Relaxed structures: Al

In strained Al, one Al atom in 36 (site 1 of 2) was replaced by B, Ge or Pb. All runs used one cell of 36 atoms, in which the atoms and the lattice normal to the strained plane relaxed.

Al (P63/mmc), under +2% of biaxial strain in the (0001) plane, relaxed in PBEsol (GPAW):
{"group": "P6_3/mmc", "cell": {"a": 2.893, "c": 9.204}, "sites": [["Al", "2a", 0, 0, 0], ["Al", "2c", "1/3", "2/3", 0.25]]}

Al (P63/mmc), under +2% of biaxial strain in the (0001) plane, relaxed in r2SCAN+D3(BJ) (VASP):
{"group": "P6_3/mmc", "cell": {"a": 2.893, "c": 8.921}, "sites": [["Al", "2a", 0, 0, 0], ["Al", "2c", "1/3", "2/3", 0.25]]}

B substituting for Al (site 1 of 2) in Al (P63/mmc), under +2% of biaxial strain in the (0001) plane, 1 in 36, relaxed in PBEsol (GPAW):
36
Lattice="-8.6799 0 -0.0245 4.34 -7.5171 0 0.0258 0.0149 9.1865" pbc="T T T"
Al 0.007 -5.009 0.028
Al 2.833 -5.025 0.027
Al 1.406 -2.554 0.027
Al -4.388 -2.535 -0.01
Al -1.429 -2.467 -0.002
Al -2.85 -0.006 -0.002
Al -2.92 -4.883 0.078
Al -5.688 -0.089 0.078
Al -2.95 -6.716 2.285
Al -0.044 -6.7 2.329
Al 2.896 -6.712 2.259
Al -4.387 -4.217 2.306
Al -1.483 -4.207 2.329
Al 1.405 -4.202 2.339
Al -5.844 -1.693 2.306
Al -2.931 -1.694 2.279
Al -0.024 -1.655 2.259
Al -2.943 -5.045 4.614
Al -0.038 -5.035 4.608
Al 2.847 -5.046 4.603
Al -4.382 -2.531 4.571
Al -1.483 -2.515 4.568
Al 1.395 -2.53 4.603
Al -5.839 -0.029 4.614
Al -2.918 -0.028 4.568
Al -0.04 -0.024 4.628
Al -4.409 -5.874 6.913
Al 1.423 -5.874 6.907
Al -1.434 -5.84 6.869
Al -5.819 -3.361 6.886
Al -2.923 -3.323 6.857
Al -0.034 -3.35 6.907
Al -7.29 -0.884 6.913
Al -4.338 -0.872 6.857
Al -1.489 -0.861 6.901
B -2.941 -6.711 8.234

Ge substituting for Al (site 1 of 2) in Al (P63/mmc), under +2% of biaxial strain in the (0001) plane, 1 in 36, relaxed in PBEsol (GPAW):
{"group": "P-3m1", "cell": {"a": 8.68, "c": 9.226}, "sites": [["Al", "1b", 0, 0, 0.5], ["Al", "2d", "1/3", "2/3", 0.0006], ["Al", "2d", "1/3", "2/3", 0.5005], ["Al", "6g", 0, 0.3352, 0], ["Al", "6h", 0, 0.3332, 0.5], ["Al", "6i", 0.1111, 0.5556, 0.2507], ["Al", "6i", 0.1113, 0.2226, 0.2508], ["Al", "6i", 0.222, 0.4439, 0.7502], ["Ge", "1a", 0, 0, 0]]}

Pb substituting for Al (site 1 of 2) in Al (P63/mmc), under +2% of biaxial strain in the (0001) plane, 1 in 36, relaxed in PBEsol (GPAW):
{"group": "P-3m1", "cell": {"a": 8.68, "c": 9.398}, "sites": [["Al", "1b", 0, 0, 0.5], ["Al", "2d", "1/3", "2/3", 0.0009], ["Al", "2d", "1/3", "2/3", 0.5033], ["Al", "6g", 0, 0.3427, 0], ["Al", "6h", 0, 0.3362, 0.5], ["Al", "6i", 0.1125, 0.5563, 0.2515], ["Al", "6i", 0.1152, 0.2303, 0.2603], ["Al", "6i", 0.2218, 0.4435, 0.751], ["Pb", "1a", 0, 0, 0]]}

Pb substituting for Al (site 1 of 2) in Al (P63/mmc), under +2% of biaxial strain in the (0001) plane, 1 in 36, relaxed in r2SCAN+D3(BJ) (VASP):
{"group": "P-3m1", "cell": {"a": 8.68, "c": 9.125}, "sites": [["Al", "1b", 0, 0, 0.5], ["Al", "2d", "1/3", "2/3", 0.0004], ["Al", "2d", "1/3", "2/3", 0.5036], ["Al", "6g", 0, 0.3439, 0], ["Al", "6h", 0, 0.3364, 0.5], ["Al", "6i", 0.113, 0.5565, 0.2518], ["Al", "6i", 0.1166, 0.2331, 0.2598], ["Al", "6i", 0.2214, 0.4428, 0.751], ["Pb", "1a", 0, 0, 0]]}
